Relaxed structures: Al5As4Sb

One point defect at a time was put into Al5As4Sb: Al vacancy (site 5 of 5); As vacancy (site 4 of 4); Sb vacancy. The perfect cell has 50 atoms. Its lattice was held, and the atoms relaxed.

A neutral Al vacancy (site 5 of 5) in Al5As4Sb (Cm), 50-atom cell, spin-polarized, relaxed in r2SCAN:
49
Lattice="-4.9265 0 8.707 8.6128 0 8.7021 -6.7697 10.2188 0.0024" pbc="T T T"
Al -3.647 4.06 1.937
Al -3.602 8.175 1.925
As -1.21 0.001 2.225
As -1.211 4.104 2.219
Al -0.594 2.055 3.474
Al -0.626 6.15 3.547
Al -7.323 8.175 3.474
As 1.829 2.052 4.012
As -4.94 4.079 4.014
As -4.897 8.175 4.021
Al -4.303 2.026 5.246
Al 2.467 4.105 5.244
Al 2.549 0.011 5.266
Al -4.22 6.12 5.269
As -1.852 2.028 5.588
As -1.813 6.231 5.696
As -1.813 10.119 5.696
Al -1.226 4.124 6.764
Al -7.96 10.206 6.818
As 1.173 4.083 7.361
As -5.563 6.139 7.365
As 1.17 8.175 7.442
As -5.563 10.211 7.365
Al 8.418 0.018 8.688
Al 1.677 2.035 8.678
Al -5.092 4.096 8.681
Al 1.648 6.113 8.69
Al -4.958 8.175 8.651
Sb -2.243 8.175 8.756
Sb -2.49 0.005 9.123
Sb 4.288 2.012 9.111
Sb -2.482 4.12 9.114
Sb 4.279 6.126 9.12
Al -1.803 2.071 10.642
Al -1.802 6.229 10.575
Al -1.802 10.121 10.575
As 0.632 2.027 10.924
As 0.633 6.131 10.93
As -6.066 8.175 10.901
Al 1.249 4.076 12.179
Al -5.552 10.2 12.254
As -3.102 6.154 12.682
As -3.102 10.196 12.682
Al -2.516 8.175 13.982
As -0.009 4.103 14.292
As -0.023 8.175 14.283
Al 0.617 2.008 15.468
Al 0.653 6.144 15.52
As 3.017 2.049 16.065

A neutral Al vacancy (site 5 of 5) in Al5As4Sb (Cm), 50-atom cell, spin-polarized, relaxed in PBEsol:
49
Lattice="-4.9244 0 8.6932 8.5989 0 8.6826 -6.7616 10.2081 0.0053" pbc="T T T"
Al -3.641 4.04 1.94
Al -3.586 8.167 1.921
As -1.208 4.107 2.233
As -7.968 10.198 2.219
Al -0.601 2.048 3.468
Al -7.321 8.167 3.483
Al -0.622 6.16 3.558
As 1.821 2.054 4.007
As -4.941 4.071 4.012
As -4.89 8.167 4.021
Al -4.301 2.014 5.238
Al 2.544 0.016 5.254
Al -4.218 6.109 5.259
As -1.851 2.038 5.587
As -1.814 6.281 5.729
As -1.814 10.052 5.729
Al -1.218 4.138 6.759
Al -7.958 10.195 6.817
As 1.18 4.099 7.359
As -5.555 6.129 7.356
As 0.971 8.167 7.404
As -5.555 10.204 7.356
Sb -2.164 8.167 8.519
Al -4.926 8.167 8.619
Al 1.672 2.039 8.669
Al -5.09 4.086 8.674
Al 1.651 6.169 8.652
Al 1.651 10.164 8.652
Sb -2.488 0.017 9.116
Sb 4.283 1.969 9.099
Sb -2.479 4.156 9.105
Sb 4.273 6.108 9.11
Al -1.798 6.3 10.538
Al -1.798 10.033 10.538
Al -1.804 2.085 10.627
As 0.629 2.018 10.921
As 0.631 6.135 10.902
As -6.037 8.167 10.868
Al 1.236 4.077 12.156
Al -5.547 10.173 12.252
As -3.096 6.169 12.657
As -3.096 10.164 12.657
Al -2.464 4.111 13.926
Al -2.559 8.167 14.025
As -0.014 4.087 14.275
As -0.05 8.167 14.27
Al 0.619 1.987 15.447
Al 0.641 6.139 15.5
As 3.018 2.026 16.047

A neutral As vacancy (site 4 of 4) in Al5As4Sb (Cm), 50-atom cell, spin-polarized, relaxed in r2SCAN:
49
Lattice="-4.9265 0 8.707 8.6128 0 8.7021 -6.7697 10.2188 0.0024" pbc="T T T"
Al -3.669 8.175 1.842
Al -3.702 4.139 1.867
As -1.242 4.12 2.218
As -7.966 10.216 2.191
Al -0.576 2.048 3.447
Al -7.302 8.175 3.428
Al -0.642 6.155 3.509
As 1.86 2.001 4.01
As -4.91 4.13 4.012
As -4.882 8.175 3.997
Al -4.298 2.091 5.279
Al 2.472 4.04 5.276
Al -4.216 6.172 5.298
Al -4.216 10.178 5.298
As -1.847 2.046 5.566
As -8.562 8.175 5.576
As -1.731 6.25 5.711
As -1.731 10.1 5.711
Al -1.213 0.022 6.838
Al -1.193 4.097 6.8
Al -0.591 8.175 7.168
As 1.185 4.037 7.376
As -5.578 6.145 7.375
As -5.578 10.205 7.375
Al 1.439 6.237 8.517
Al 1.439 10.113 8.517
Al 1.695 2.012 8.708
Al -5.075 4.119 8.71
Al -5.035 8.175 8.675
Sb 4.298 2.042 9.137
Sb -2.471 4.089 9.139
Sb 4.117 6.174 9.055
Sb -2.409 8.175 9.15
Sb -9.422 10.176 9.06
Al 4.977 0.003 10.638
Al -1.859 1.992 10.572
Al -1.792 6.128 10.641
As 0.601 2.011 10.922
As 0.647 6.134 10.893
As -6.138 8.175 10.893
Al 1.268 4.084 12.152
Al -5.568 10.195 12.216
As 3.641 0.039 12.735
As -3.129 6.092 12.737
Al -2.287 8.175 13.642
As -0.004 4.085 14.27
Al 0.65 2.034 15.504
Al 0.63 6.11 15.543
As 3.028 2.095 16.081

A neutral As vacancy (site 4 of 4) in Al5As4Sb (Cm), 50-atom cell, spin-polarized, relaxed in PBEsol:
49
Lattice="-4.9244 0 8.6932 8.5989 0 8.6826 -6.7616 10.2081 0.0053" pbc="T T T"
Al -3.665 8.167 1.832
Al -3.706 4.139 1.862
As -1.247 4.119 2.216
As -7.947 10.199 2.174
Al -0.573 2.043 3.432
Al -7.295 8.167 3.425
Al -0.648 6.152 3.507
As 1.856 1.993 4.005
As -4.905 4.132 4.01
As -4.875 8.167 3.991
Al -4.295 2.092 5.274
Al 2.466 4.033 5.269
Al -4.205 6.17 5.294
Al -4.205 10.163 5.294
As -1.844 2.043 5.548
As -8.553 8.167 5.573
As -1.721 6.264 5.719
As -1.721 10.069 5.719
Al -1.218 0.023 6.831
Al -1.189 4.096 6.781
Al -0.553 8.167 7.164
As 1.186 4.04 7.371
As -5.573 6.136 7.364
As -5.573 10.197 7.364
Al 1.406 6.273 8.464
Al 1.406 10.06 8.464
Al 1.695 2.007 8.699
Al -5.067 4.118 8.704
Al -5.026 8.167 8.657
Sb 4.078 6.172 9.028
Sb -9.445 10.162 9.038
Sb 4.297 2.034 9.118
Sb -2.464 4.091 9.124
Sb -2.399 8.167 9.122
Al -1.869 1.985 10.55
Al -1.79 6.132 10.637
Al -1.79 10.201 10.637
As 0.59 2.006 10.904
As 0.652 6.134 10.856
As -6.132 8.167 10.87
Al 1.264 4.082 12.119
Al -5.573 10.181 12.2
As 3.623 0.042 12.719
As -3.139 6.083 12.724
Al -2.311 8.167 13.662
As -0.007 4.082 14.236
Al 0.648 2.029 15.469
Al 0.619 6.102 15.519
As 3.024 2.085 16.059

A neutral Sb vacancy in Al5As4Sb (Cm), 50-atom cell, spin-polarized, relaxed in r2SCAN:
49
Lattice="-4.9265 0 8.707 8.6128 0 8.7021 -6.7697 10.2188 0.0024" pbc="T T T"
Al -3.654 4.723 1.904
Al -3.654 7.54 1.904
As -1.213 0.01 2.193
As -1.236 4.12 2.243
Al -7.32 8.173 3.442
Al -0.609 2.044 3.47
As 1.83 2.01 3.968
As -4.917 4.126 3.999
As -4.917 8.136 3.999
Al -4.296 2.065 5.243
Al -4.296 10.197 5.243
Al -4.399 6.131 5.336
As 4.929 0.023 5.611
As -1.841 2.021 5.614
As -1.885 6.131 5.588
Al -1.212 4.096 6.823
Al -1.212 8.166 6.823
Al -7.961 10.194 6.879
As 1.215 4.07 7.323
As 1.215 8.192 7.323
As 1.223 0 7.385
As -5.708 6.131 7.479
Al 1.771 6.131 8.541
Al 1.749 2.061 8.687
Al -5.089 4.082 8.739
Al -5.089 8.181 8.739
Al 1.749 10.202 8.687
Sb -2.468 4.01 9.148
Sb -2.468 8.253 9.148
Sb 4.332 2.408 9.203
Sb -9.207 9.855 9.207
Al 4.959 0.184 10.572
Al -1.811 1.86 10.574
Al -1.733 6.131 10.552
As 0.763 6.131 10.822
As 0.63 2.034 10.898
As -6.162 8.142 10.95
Al 1.293 4.09 12.144
Al 1.234 -0.001 12.174
Al -5.452 6.131 12.186
As 3.673 0.034 12.673
As -3.014 6.131 12.679
Al -2.444 4.059 13.904
Al -2.444 8.204 13.904
As 0.001 4.074 14.265
As 0.001 8.189 14.265
Al 0.516 6.131 15.511
Al 0.652 2.069 15.581
As 3.066 2.044 16.09

A neutral Sb vacancy in Al5As4Sb (Cm), 50-atom cell, spin-polarized, relaxed in PBEsol:
49
Lattice="-4.9244 0 8.6932 8.5989 0 8.6826 -6.7616 10.2081 0.0053" pbc="T T T"
Al -3.665 4.726 1.881
Al -3.665 7.523 1.881
As -1.215 0.003 2.191
As -1.251 4.115 2.235
Al -7.315 8.154 3.442
Al -0.616 2.039 3.461
As 1.82 2.009 3.958
As -4.911 4.121 3.983
As -4.911 8.129 3.983
Al -4.29 2.062 5.232
Al -4.29 10.187 5.232
Al -4.41 6.125 5.328
As 4.924 0.019 5.603
As -1.837 2.023 5.609
As -1.896 6.125 5.568
Al -1.208 4.104 6.813
Al -1.208 8.146 6.813
Al -7.954 10.184 6.871
As 1.219 4.075 7.317
As 1.219 8.174 7.317
As -5.54 10.205 7.375
As -5.723 6.125 7.471
Al 1.865 6.125 8.534
Al 1.743 2.059 8.668
Al -5.088 4.081 8.725
Al -5.088 8.169 8.725
Al 1.743 10.191 8.668
Sb -2.469 4.004 9.132
Sb -2.469 8.246 9.132
Sb 4.323 2.414 9.185
Sb -9.2 9.836 9.196
Al 4.945 0.19 10.549
Al -1.722 6.125 10.53
Al -1.816 1.852 10.554
As 0.776 6.125 10.788
As 0.622 2.039 10.879
As -6.175 8.135 10.928
Al 1.221 0.003 12.149
Al 1.284 4.095 12.125
Al -5.451 6.125 12.159
As 3.657 0.033 12.646
As -3.011 6.125 12.655
Al -2.447 4.052 13.883
Al -2.447 8.197 13.883
As -0.006 4.074 14.248
As -0.006 8.176 14.248
Al 0.465 6.125 15.537
Al 0.645 2.066 15.553
As 3.059 2.045 16.058
